Sr2ZnGa3 (Pmm2)

This crystal was derived from Sr2PdGa3 (Pmm2) by replacing Pd by Zn.

How was it computed?
Structure relaxed by r2SCAN in our DFT code. Relaxed separately: PBEsol (our DFT code).

Computing times, on virtual CPUs of a shared AMD EPYC server
Method | k-points | One run
r2SCAN (our DFT code) | 9×9×5 | 90 s on 1 CPU
PBEsol (our DFT code) | 9×9×5 | 66 s on 1 CPU
SCAN (VASP) | 9×9×5 | not given
mBEEF (VASP) | 9×9×5 | not given
HSE06 (our DFT code) | 7×7×4 | 84 s on 4 CPUs
One run is the wall time to compute the 6-atom cell from scratch, at fixed geometry with those k-points, plus any analysis of its bands, orbitals and charges, which differs between methods.

The plasma energy is the unscreened one, from the bands' slopes on the Fermi surface, which was sampled on a fine grid of its own, and not on the k-mesh. It is not the plasmon's energy, which is shifted by transitions between bands. Among metals that have been measured, Drude fits to optical data mostly come within 10% of such values for simple and noble metals. They are up to about 40% lower for transition metals and their compounds, and lower still for strongly correlated ones. The mean over directions is a root mean square. The resistivity is only the part that phonons cause in a perfect, ordered crystal, by the Boltzmann equation with harmonic phonons and no thermal expansion. In tests, half of 74 compounds measured 1.1 to 2 times r2SCAN's value, or 1.2 to 2.1 times PBEsol's, in part from their defects. A quarter measured more, carbides often several times as much, and a few about a third less than was computed. The mean over directions is the inverse of the mean conductivity, and is near a polycrystal's value.

Where are the atoms?
The crystal is orthorhombic (Pmm2). Its primitive cell in extended XYZ format, in Å:
6
Lattice="4.7347 0 0 0 4.321 0 0 0 7.5344" pbc="T T T"
Ga 2.367 0 4.95
Ga 2.367 2.161 1.18
Ga 2.367 2.161 6.209
Sr 0 0 7.445
Sr 0 2.161 3.704
Zn 2.367 0 2.441

What does the calculation predict?
Method | Formation energy (eV/atom) | Volume per atom (Å³) | Resistivity from phonons at 300 K (mean over directions), in μΩ cm | Drude plasma energy (mean over directions), in eV
r2SCAN | −0.501 | 25.69 | 36.4 | 4.15
PBEsol | −0.426 | 24.87 | 36.4 | 4.19

It has no band gap in r2SCAN. It has none in HSE06 either.

What is known of its stability?
At 0 K, r2SCAN finds no imaginary vibration in a supercell of 108 atoms.